Monoclinic Hf3Nb2Mo3N8 from first principles

The starting structure is that of MoN (P6_3/mmc), with 3/8 of the Mo replaced by Hf and 1/4 of the Mo replaced by Nb in one ordered arrangement.

We optimised the atoms and lattice with plane-wave PBEsol in Quantum ESPRESSO, keeping the symmetry. For comparison we relaxed it with the machine-learned potential PET-OMat-S.

Computing times, on virtual CPUs of a shared server
Method | k-points | One run
PBEsol (Quantum ESPRESSO) | 6×10×3 | 5.5 min on 16 CPUs
r2SCAN (VASP) | 6×10×3 | not given
PET-OMat-S | n/a | under 1 s on 1 CPU
One run is the wall time to compute the 16-atom cell from scratch, at fixed geometry with those k-points, plus any analysis of its bands, orbitals and charges, which differs between methods.

The density of states is a broadened average over interpolated bands, and can be 20% or more from the value at the Fermi level itself.

Property | PBEsol | PET-OMat-S
Formation energy (eV/atom) | −1.114 | −0.934
Volume per atom (Å³) | 10.68 | 11.13
Bulk modulus (GPa) | n/a | 267
Density of states within 0.4 eV of E_F (states/eV per atom) | 0.38 | n/a

It has no band gap in PBEsol, and the states at the Fermi level are mainly Mo d and Nb d.

At 0 K, PET-OMat-S finds it unstable, with imaginary vibration in a supercell of 64 atoms (down to 47i cm⁻¹).

The crystal is monoclinic (Pm). Its primitive cell in extended XYZ format, in Å:
16
Lattice="5.0548 0 0.0001 0 2.9436 0 -0.0042 0 11.4853" pbc="T T T"
N 0.811 1.472 1.392
N 1.701 0 4.367
N 0.852 1.472 7.214
N 1.692 0 9.992
N 3.379 0 1.392
N 4.211 1.472 4.373
N 3.349 0 7.19
N 4.239 1.472 10.022
Nb 0.013 0 5.768
Nb 5.012 0 8.614
Mo -0.002 0 11.451
Mo 2.506 1.472 5.782
Mo 2.55 1.472 8.595
Hf 5.048 0 2.862
Hf 2.509 1.472 11.455
Hf 2.532 1.472 2.898